Trigonal Cs2ScLuS4 from first principles

This crystal was modelled from Cs2LaLuS4 (P-3m1) by replacing La by Sc.

The geometry is from r2SCAN (our DFT code, 500 eV cutoff) under symmetry constraints. Single-point runs followed with the hybrid HSE06 (our DFT code). Values from PBEsol (our DFT code) and the machine-learned potential PET-MAD-S 1.6+D3(BJ) follow a separate relaxation.

Computing times, on virtual CPUs of a shared AMD EPYC server
Method | k-points | One run
r2SCAN (our DFT code) | 7×7×2 | 27 s on 1 CPU
PBEsol (our DFT code) | 7×7×2 | 20 s on 1 CPU
r2SCAN+D3(BJ)-ATM (our DFT code) | 7×7×2 | 21 s on 1 CPU
TM (VASP) | 7×7×2 | not given
HSE06 (our DFT code) | 4×4×1 | 24 s on 1 CPU
HSE12 (VASP) | 4×4×1 | not given
PET-MAD-S 1.6+D3(BJ) | n/a | under 1 s on 1 CPU
One run is the wall time to compute the 8-atom cell from scratch, at fixed geometry with those k-points, plus any analysis of its bands, orbitals and charges, which differs between methods.

The formation energy's elemental references include the S8 molecule.

{"space_group": "P-3m1 (No. 164)", "abc_angstrom": [3.939, 3.939, 15.971], "angles": [90, 90, 120], "sites": [["S", "2d", 0.6667, 0.3333, 0.4087], ["S", "2d", 0.6667, 0.3333, 0.0851], ["Cs", "2d", 0.3333, 0.6667, 0.247], ["Sc", "1a", 0, 0, 0], ["Lu", "1b", 0, 0, 0.5]]}

Lu has 6 S at 2.70 Å; Sc has 6 S at 2.65 Å.

Property | Method and value
Band gap (eV) | r2SCAN gives 2.18, HSE06 gives 2.83, PBEsol gives 1.66
Formation energy (eV/atom) | r2SCAN gives −2.054, PBEsol gives −1.817, PET-MAD-S 1.6+D3(BJ) gives −2.147
Volume per atom (Å³) | r2SCAN gives 26.83, PBEsol gives 25.73, PET-MAD-S 1.6+D3(BJ) gives 26.28
Mean static permittivity | r2SCAN gives 12.9, PBEsol gives 14.1
Bulk modulus (GPa) | PBEsol gives 49, PET-MAD-S 1.6+D3(BJ) gives 50
Harmonic-mean electron mass (m_e) | r2SCAN gives 0.628, PBEsol gives 0.538
Harmonic-mean hole mass (m_e) | r2SCAN gives 0.66

In r2SCAN the gap is indirect; the valence edge is mainly S p.

At 0 K, r2SCAN finds no imaginary vibration at the zone centre.